CaZnGa (P63/mmc)

This crystal was modelled from CaZnSi (P63mc) by replacing Si by Ga.

How was it computed?
Structure relaxed by PBEsol in a DFT program. Relaxed separately: the hybrid HSE06.

Computing times, on virtual CPUs of a shared Intel Xeon server
Method | k-points | One run
PBEsol | 10×10×5 | 45 s on 1 CPU
r2SCAN | 10×10×5 | 40 s on 1 CPU
HSE06 | 8×8×4 | 76 s on 4 CPUs
HSEsol | 8×8×4 | 63 s on 4 CPUs
One run is the wall time to compute the 6-atom cell from scratch, at fixed geometry with those k-points, plus any analysis of its bands, orbitals and charges, which differs between methods.

A machine-learned potential finds that this structure, once disturbed, distorts and gains at least 21 meV per atom. The plasma energy is the unscreened one, from the bands' slopes on the Fermi surface, which was sampled on a fine grid of its own, and not on the k-mesh. It is not the plasmon's energy, which is shifted by transitions between bands. Among metals that have been measured, Drude fits to optical data mostly come within 10% of such values for simple and noble metals. They are up to about 40% lower for transition metals and their compounds, and lower still for strongly correlated ones. The mean over directions is a root mean square, and can be far from the value in any one direction: here the values in the basal plane and along c differ by a factor of up to 1.7. The product ρλ of resistivity and mean free path follows from the Fermi surface alone, which was sampled on a fine grid of its own, and not on the k-mesh. It assumes one mean free path λ for all electrons, and gives neither ρ nor λ by itself. The smaller it is, the less resistivity a thin film's or wire's surfaces add. As a guide to real films it is rough: among metals that have been measured, fits to resistivity against thickness match it for some, and are larger for most, at times tenfold. The mean over directions is a harmonic one, and can be far from the value in any one direction: here the values in the basal plane and along c differ by a factor of up to 2.4. HSE06 tends to make a metal's bands too wide and its moments too large, so a GGA is often nearer to measurement.

Where are the atoms?
data_CaZnGa
_symmetry_space_group_name_H-M 'P63/mmc'
_symmetry_Int_Tables_number 194
_cell_length_a 4.435
_cell_length_b 4.435
_cell_length_c 7.222
_cell_angle_alpha 90
_cell_angle_beta 90
_cell_angle_gamma 120
loop_
_atom_site_label
_atom_site_fract_x
_atom_site_fract_y
_atom_site_fract_z
Ga1 0.6667 0.3333 0.25
Ca1 0 0 0
Zn1 0.3333 0.6667 0.25

What is known of its stability?
At 0 K, PBEsol finds no imaginary vibration at the zone centre, though the machine-learned potential PET-OMAD-S finds it unstable, with imaginary vibration in a supercell of 24 atoms (down to 67i cm⁻¹).

What does the calculation predict?
Property | PBEsol | HSE06
Formation energy (eV/atom) | −0.420 | −0.405
Volume per atom (Å³) | 20.50 | 21.77
Drude plasma energy (mean over directions), in eV | 5.55 | n/a
Resistivity times mean free path, ρλ (mean over directions), in 10⁻¹⁶ Ω m² | 13.1 | n/a

It has no band gap in PBEsol. It has none in HSE06 or HSEsol either.